Relaxed structures: PtCo4Ni3

Biaxial strain was applied to PtCo4Ni3 in the (010) plane. Positive strain is tensile. Indices refer to the conventional cell of the ordered crystal (Pmm2). The atoms and the rest of the lattice relaxed, so that the only stress is the imposed one.

PtCo4Ni3 (Pmm2), -2% biaxial strain in the (010) plane, spin-polarized, relaxed in PBEsol:
{"group": "Pmm2", "cell": {"a": 2.474, "b": 3.588, "c": 9.826}, "sites": [["Co", "1a", 0, 0, 0.0133], ["Co", "1a", 0, 0, 0.2532], ["Co", "1a", 0, 0, 0.7365], ["Co", "1d", 0.5, 0.5, 0.6168], ["Ni", "1a", 0, 0, 0.4964], ["Ni", "1d", 0.5, 0.5, 0.1337], ["Ni", "1d", 0.5, 0.5, 0.3744], ["Pt", "1d", 0.5, 0.5, 0.8758]]}

PtCo4Ni3 (Pmm2), -1% biaxial strain in the (010) plane, spin-polarized, relaxed in PBEsol:
{"group": "Pmm2", "cell": {"a": 2.499, "b": 3.548, "c": 9.926}, "sites": [["Co", "1a", 0, 0, 0.0141], ["Co", "1a", 0, 0, 0.2533], ["Co", "1a", 0, 0, 0.7354], ["Co", "1d", 0.5, 0.5, 0.6171], ["Ni", "1a", 0, 0, 0.4963], ["Ni", "1d", 0.5, 0.5, 0.1337], ["Ni", "1d", 0.5, 0.5, 0.3742], ["Pt", "1d", 0.5, 0.5, 0.8759]]}

PtCo4Ni3 (Pmm2), +1% biaxial strain in the (010) plane, spin-polarized, relaxed in PBEsol:
{"group": "Pmm2", "cell": {"a": 2.55, "b": 3.463, "c": 10.127}, "sites": [["Co", "1a", 0, 0, 0.0158], ["Co", "1a", 0, 0, 0.2537], ["Co", "1a", 0, 0, 0.7333], ["Co", "1d", 0.5, 0.5, 0.6175], ["Ni", "1a", 0, 0, 0.4961], ["Ni", "1d", 0.5, 0.5, 0.1338], ["Ni", "1d", 0.5, 0.5, 0.3739], ["Pt", "1d", 0.5, 0.5, 0.876]]}

PtCo4Ni3 (Pmm2), +2% biaxial strain in the (010) plane, spin-polarized, relaxed in PBEsol:
{"group": "Pmm2", "cell": {"a": 2.575, "b": 3.419, "c": 10.227}, "sites": [["Co", "1a", 0, 0, 0.0166], ["Co", "1a", 0, 0, 0.2539], ["Co", "1a", 0, 0, 0.7322], ["Co", "1d", 0.5, 0.5, 0.6176], ["Ni", "1a", 0, 0, 0.4959], ["Ni", "1d", 0.5, 0.5, 0.134], ["Ni", "1d", 0.5, 0.5, 0.3737], ["Pt", "1d", 0.5, 0.5, 0.8761]]}

PtCo4Ni3 (Pmm2), +2% biaxial strain in the (010) plane, other dimensions held, spin-polarized, relaxed in PBEsol:
{"group": "Pmm2", "cell": {"a": 2.575, "b": 3.506, "c": 10.227}, "sites": [["Co", "1a", 0, 0, 0.0156], ["Co", "1a", 0, 0, 0.2534], ["Co", "1a", 0, 0, 0.7335], ["Co", "1d", 0.5, 0.5, 0.6178], ["Ni", "1a", 0, 0, 0.4963], ["Ni", "1d", 0.5, 0.5, 0.1335], ["Ni", "1d", 0.5, 0.5, 0.3737], ["Pt", "1d", 0.5, 0.5, 0.8761]]}
